Computed properties of YV2Co2 (I4/mmm)

YV2Co2 was built from YTi2Co2 (I4/mmm) by replacing Ti by V.

We optimised the atoms and lattice with plane-wave PBEsol in VASP, keeping the symmetry. We then ran r2SCAN (VASP) on the result. For comparison we relaxed it with the machine-learned potential MACE-MPA-0.

Computing times, on virtual CPUs of a shared AMD EPYC server
Method | k-points | One run
PBEsol (VASP) | 10×10×10 | 95 s on 2 CPUs
r2SCAN (VASP) | 10×10×10 | 5.1 min on 2 CPUs
RPA@r2SCAN (VASP) | n/a | 2 h on 16 CPUs
MACE-MPA-0 | n/a | under 1 s on 1 CPU
One run is the wall time to compute the 5-atom cell from scratch, at fixed geometry with those k-points, plus any analysis of its bands, orbitals and charges, which differs between methods. The RPA's time for a cell covers about twenty starts of its program, on the primitive cell and several k-meshes, which count as one run.

The properties listed below are for a state with no moment on Co. The density of states is a broadened average over interpolated bands, and can be 20% or more from the value at the Fermi level itself.

The crystal is tetragonal (I4/mmm). Its primitive cell in POSCAR format:
YV2Co2
1.0
0 -3.9906 0
-3.9906 0 0
1.9953 -1.9953 -4.7349
V Co Y
2 2 1
Direct
0.75 0.75 0.5
0.25 0.25 0.5
0.3728 0.6272 0.2544
0.6272 0.3728 0.7456
0 0 0

Property | Method and value
Formation energy (eV/atom) | PBEsol gives −0.163, MACE-MPA-0 gives −0.120
Volume per atom (Å³) | PBEsol gives 15.08, MACE-MPA-0 gives 15.73
Bulk modulus (GPa) | MACE-MPA-0 gives 80
Density of states at E_F (states/eV per atom) | PBEsol gives 0.75, r2SCAN gives 0.69

It has no band gap in PBEsol, and the states at the Fermi level are mainly V d and Co d.

At 0 K, MACE-MPA-0 finds no imaginary vibration in a supercell of 40 atoms. The RPA's numerical error is about 5 meV per atom in a crystal with a clear gap and 15 in one without, or at times three times that, so it doesn't resolve smaller differences. Its formation energies count from magnetic elements whose own energies can be 0.1 to 0.2 eV per atom off. In RPA@r2SCAN (VASP), at the PBEsol geometry and so with some strain energy, this crystal's formation energy from the elements is −0.091 eV/atom.